Relaxed structures: Sc2S3

Hydrostatic pressure was applied to Sc2S3. The atoms and the lattice relaxed at each pressure.

Sc2S3 (Fddd), at 0.5 GPa, relaxed in HSE06:
{"group": "Fddd", "origin": 2, "cell": {"a": 7.395, "b": 10.385, "c": 22.037}, "sites": [["S", "16e", 0.1154, 0.375, 0.875], ["S", "32h", 0.1164, 0.3703, 0.7056], ["Sc", "16g", 0.125, 0.125, 0.3726], ["Sc", "16g", 0.125, 0.125, 0.5415]]}

Sc2S3 (Fddd), at 0.5 GPa, relaxed in PBEsol:
{"group": "Fddd", "origin": 2, "cell": {"a": 7.297, "b": 10.251, "c": 21.777}, "sites": [["S", "16e", 0.1192, 0.375, 0.375], ["S", "32h", 0.1189, 0.3724, 0.2065], ["Sc", "16g", 0.125, 0.125, 0.0414], ["Sc", "16g", 0.125, 0.125, 0.377]]}

Sc2S3 (Fddd), at 0.5 GPa, relaxed in r2SCAN:
{"group": "Fddd", "origin": 2, "cell": {"a": 7.393, "b": 10.39, "c": 22.062}, "sites": [["S", "16e", 0.1161, 0.375, 0.875], ["S", "32h", 0.1171, 0.3707, 0.7058], ["Sc", "16g", 0.125, 0.125, 0.3726], ["Sc", "16g", 0.125, 0.125, 0.5414]]}

Sc2S3 (Fddd), at 0.5 GPa, relaxed in r2SCAN+D3(BJ):
{"group": "Fddd", "origin": 2, "cell": {"a": 7.336, "b": 10.32, "c": 21.931}, "sites": [["S", "16e", 0.1182, 0.375, 0.875], ["S", "32h", 0.1185, 0.3718, 0.7062], ["Sc", "16g", 0.125, 0.125, 0.3728], ["Sc", "16g", 0.125, 0.125, 0.5414]]}

Sc2S3 (Fddd), at 1 GPa, relaxed in HSE06:
{"group": "Fddd", "origin": 2, "cell": {"a": 7.373, "b": 10.357, "c": 21.986}, "sites": [["S", "16e", 0.1162, 0.375, 0.375], ["S", "32h", 0.1169, 0.3707, 0.2057], ["Sc", "16g", 0.125, 0.125, 0.0415], ["Sc", "16g", 0.125, 0.125, 0.3774]]}

Sc2S3 (Fddd), at 1 GPa, relaxed in PBEsol:
{"group": "Fddd", "origin": 2, "cell": {"a": 7.274, "b": 10.225, "c": 21.728}, "sites": [["S", "16e", 0.12, 0.375, 0.375], ["S", "32h", 0.1195, 0.3728, 0.2066], ["Sc", "16g", 0.125, 0.125, 0.0414], ["Sc", "16g", 0.125, 0.125, 0.3769]]}

Sc2S3 (Fddd), at 1 GPa, relaxed in r2SCAN:
{"group": "Fddd", "origin": 2, "cell": {"a": 7.372, "b": 10.363, "c": 22.012}, "sites": [["S", "16e", 0.1168, 0.375, 0.875], ["S", "32h", 0.1176, 0.3711, 0.7059], ["Sc", "16g", 0.125, 0.125, 0.3727], ["Sc", "16g", 0.125, 0.125, 0.5414]]}

Sc2S3 (Fddd), at 1 GPa, relaxed in r2SCAN+D3(BJ):
{"group": "Fddd", "origin": 2, "cell": {"a": 7.315, "b": 10.295, "c": 21.884}, "sites": [["S", "16e", 0.119, 0.375, 0.375], ["S", "32h", 0.119, 0.3722, 0.2064], ["Sc", "16g", 0.125, 0.125, 0.0414], ["Sc", "16g", 0.125, 0.125, 0.3771]]}

Sc2S3 (Fddd), at 1.5 GPa, relaxed in HSE06:
{"group": "Fddd", "origin": 2, "cell": {"a": 7.352, "b": 10.331, "c": 21.937}, "sites": [["S", "16e", 0.117, 0.375, 0.375], ["S", "32h", 0.1174, 0.3711, 0.2059], ["Sc", "16g", 0.125, 0.125, 0.0415], ["Sc", "16g", 0.125, 0.125, 0.3773]]}

Sc2S3 (Fddd), at 1.5 GPa, relaxed in PBEsol:
{"group": "Fddd", "origin": 2, "cell": {"a": 7.253, "b": 10.2, "c": 21.68}, "sites": [["S", "16e", 0.1209, 0.375, 0.375], ["S", "32h", 0.1201, 0.3732, 0.2068], ["Sc", "16g", 0.125, 0.125, 0.0414], ["Sc", "16g", 0.125, 0.125, 0.3768]]}

Sc2S3 (Fddd), at 1.5 GPa, relaxed in r2SCAN:
{"group": "Fddd", "origin": 2, "cell": {"a": 7.351, "b": 10.337, "c": 21.964}, "sites": [["S", "16e", 0.1176, 0.375, 0.875], ["S", "32h", 0.1181, 0.3715, 0.7061], ["Sc", "16g", 0.125, 0.125, 0.3728], ["Sc", "16g", 0.125, 0.125, 0.5414]]}

Sc2S3 (Fddd), at 1.5 GPa, relaxed in r2SCAN+D3(BJ):
{"group": "Fddd", "origin": 2, "cell": {"a": 7.295, "b": 10.271, "c": 21.838}, "sites": [["S", "16e", 0.1197, 0.375, 0.875], ["S", "32h", 0.1195, 0.3725, 0.7066], ["Sc", "16g", 0.125, 0.125, 0.373], ["Sc", "16g", 0.125, 0.125, 0.5414]]}
